Crystal record: MgNi2Si2 (I4/mmm)

The starting structure is a calculated one from the Open Quantum Materials Database.

r2SCAN: meta-GGA DFT (our DFT code), gave the structure
PBEsol: plane-wave DFT (our DFT code), relaxed for itself

Computing times, on virtual CPUs of a shared AMD EPYC server
Method | k-points | One run
r2SCAN (our DFT code) | 10×10×10 | 34 s on 1 CPU
r2SCAN (VASP) | 10×10×10 | not given
PBEsol (our DFT code) | 10×10×10 | 21 s on 1 CPU
SCAN (VASP) | 10×10×10 | not given
TM (VASP) | 10×10×10 | not given
HSE06 (our DFT code) | 8×8×8 | 28 s on 4 CPUs
HISS (our DFT code) | 8×8×8 | 28 s on 4 CPUs
PBEsol+DMFT (w2dynamics) | 14×14×14 | not given
One run is the wall time to compute the 5-atom cell from scratch, at fixed geometry with those k-points, plus any analysis of its bands, orbitals and charges, which differs between methods. DMFT's k-points and times are for primitive cells, which can have fewer atoms, and one run covers its bands and all the iterations of its loop.

The properties listed below are for a state with no moment on Ni. The plasma energy is the unscreened one, from the bands' slopes on the Fermi surface, which was sampled on a fine grid of its own, and not on the k-mesh. It is not the plasmon's energy, which is shifted by transitions between bands. Among metals that have been measured, Drude fits to optical data mostly come within 10% of such values for simple and noble metals. They are up to about 40% lower for transition metals and their compounds, and lower still for strongly correlated ones. The mean over directions is a root mean square. The product ρλ of resistivity and mean free path follows from the Fermi surface alone, which was sampled on a fine grid of its own, and not on the k-mesh. It assumes one mean free path λ for all electrons, and gives neither ρ nor λ by itself. The smaller it is, the less resistivity a thin film's or wire's surfaces add. As a guide to real films it is rough: among metals that have been measured, fits to resistivity against thickness match it for some, and are larger for most, at times tenfold. The mean over directions is a harmonic one.

Method | Formation energy (eV/atom) | Volume per atom (Å³) | Drude plasma energy (mean over directions), in eV | Resistivity times mean free path, ρλ (mean over directions), in 10⁻¹⁶ Ω m²
r2SCAN | −0.395 | 13.83 | 5.39 | 10.12
PBEsol | −0.451 | 13.77 | 5.38 | 10.01

It has no band gap in r2SCAN. It has none in HSE06 or HISS either. Dynamical mean-field theory (PBEsol+DMFT in w2dynamics; U = 8.5 eV and J = 0.93 eV on Ni d) describes the paramagnet at 600 K. Such results depend on U and J. The paramagnet is a Fermi liquid. It has a mass enhancement of 1.1 and no large unscreened d moment.

At 0 K, PBEsol finds no imaginary vibration in a supercell of 320 atoms.

The crystal is tetragonal (I4/mmm). Its primitive cell in fractional coordinates:
a, b, c = 3.806, 3.806, 5.479 Å; α, β, γ = 110.32°, 69.68°, 90°
Mg 0 0 0
Si 0.3784 0.6216 0.2433
Si 0.6216 0.3784 0.7567
Ni 0.75 0.75 0.5
Ni 0.25 0.25 0.5